Zn8In (I4/mmm)

This crystal was built from Pd8In (I4/mmm) by replacing Pd by Zn.

How was it computed?
We optimised the atoms and lattice with plane-wave r2SCAN in VASP, keeping the symmetry. For comparison we relaxed it with the machine-learned potential PET-OMat-S.

Computing times, on virtual CPUs of a shared Intel Xeon server
Method | k-points | One run
r2SCAN (VASP) | 9×9×9 | not given
r2SCAN (GPAW) | 9×9×9 | 13 min on 8 CPUs
MS-B86bl (VASP) | 9×9×9 | not given
PET-OMat-S | n/a | under 1 s on 1 CPU
One run is the wall time to compute the 9-atom cell from scratch, at fixed geometry with those k-points, plus any analysis of its bands, orbitals and charges, which differs between methods.

A machine-learned potential finds that this structure, once disturbed, distorts and gains at least 12 meV per atom. In a related crystal, the density of states at E_F still moved on a denser k-mesh. The density of states is a broadened average over interpolated bands, and can be 20% or more from the value at the Fermi level itself.

Where are the atoms?
data_Zn8In
_symmetry_space_group_name_H-M 'I4/mmm'
_symmetry_Int_Tables_number 139
_cell_length_a 8.425
_cell_length_b 8.425
_cell_length_c 3.967
_cell_angle_alpha 90
_cell_angle_beta 90
_cell_angle_gamma 90
loop_
_atom_site_label
_atom_site_fract_x
_atom_site_fract_y
_atom_site_fract_z
Zn1 0.3238 0.3238 0
Zn2 0 0.3416 0
In1 0 0 0

What does the calculation predict?
Formation energy (eV/atom): r2SCAN gives 0.080, PET-OMat-S gives 0.049
Volume per atom (Å³): r2SCAN gives 15.64, PET-OMat-S gives 16.42
Density of states at E_F (states/eV per atom): r2SCAN gives 0.29

It has no band gap in r2SCAN, and the states at the Fermi level are mainly Zn p and Zn s. Local-orbital LDA in the program SIESTA disagrees on the volume per atom, giving 14.28 Å³.

What is known of its stability?
At 0 K, PET-OMat-S finds it unstable against strain. In r2SCAN it is unstable against its elements.